Computed properties of SbAsTa2O8 (Pnn2)

This crystal was built from BiNbO4 (Pnna) by replacing Bi by As, then replacing Nb by Ta, then replacing 50% of the As by Sb in an ordered pattern.

Method
We optimised the atoms and lattice with plane-wave PBE in our DFT code, keeping the symmetry. We then ran the hybrid HSE06 (our DFT code) and r2SCAN (VASP) on the result. For comparison we relaxed it with the machine-learned potential MACE-MPA-0.

Computing times, on virtual CPUs of a shared Intel Xeon (Granite Rapids) server
Method | k-points | One run
PBE (our DFT code) | 4×2×4 | 2.8 min on 1 CPU
r2SCAN (VASP) | 4×2×4 | not given
HSE06 (our DFT code) | 2×1×2 | 3.4 min on 1 CPU
MACE-MPA-0 | n/a | under 1 s on 1 CPU
One run is the wall time to compute the 24-atom cell from scratch, at fixed geometry with those k-points, plus any analysis of its bands, orbitals and charges, which differs between methods.

A review of the runs doubts the band gap from HSE06 (our DFT code), as the step to a band edge, which was taken from another method's bands, may not hold here.

Structure
{"space_group": "Pnn2 (No. 34)", "abc_angstrom": [5.577, 11.897, 5.036], "angles": [90, 90, 90], "sites": [["O", "4c", 0.158, 0.0911, 0.4108], ["O", "4c", 0.1756, 0.4067, 0.0866], ["O", "4c", 0.4054, 0.1968, 0.0192], ["O", "4c", 0.0991, 0.7958, 0.0041], ["Ta", "4c", 0.1294, 0.2548, 0.2567], ["Sb", "2b", 0.5, 0, 0.2997], ["As", "2a", 0, 0, 0.6454]]}

Ta has 6 O at 1.90 to 2.10 Å; Sb has 4 O at 2.07 to 2.26 Å; As has 4 O at 1.83 to 2.14 Å.

Properties
Property | Method and value
Band gap (eV) | PBE gives 2.95, HSE06 gives 4.18, r2SCAN gives 3.28
Formation energy (eV/atom) | PBE gives −2.170, MACE-MPA-0 gives −2.362
Volume per atom (Å³) | PBE gives 13.92, MACE-MPA-0 gives 14.06
Harmonic-mean hole mass (m_e) | PBE gives 3.25

In PBE the valence edge is mainly O p; the conduction edge is mainly Ta d.

Stability
At 0 K, MACE-MPA-0 finds it unstable, with imaginary vibration at the zone centre (down to 139i cm⁻¹).